Relaxed structures: SnAs

In SnAs, every Sn atom was replaced by Al, Sc or Y. Each began in the structure of SnAs, and the atoms and the lattice relaxed within its symmetry.

AlAs (Fm-3m), relaxed in PBE (Quantum ESPRESSO):
{"group": "Fm-3m", "cell": {"a": 5.312}, "sites": [["Al", "4b", 0, 0, 0.5], ["As", "4a", 0, 0, 0]]}

AlAs (Fm-3m), held on the lattice of SnAs, relaxed in PBE (Quantum ESPRESSO):
{"group": "Fm-3m", "cell": {"a": 5.804}, "sites": [["Al", "4b", 0, 0, 0.5], ["As", "4a", 0, 0, 0]]}
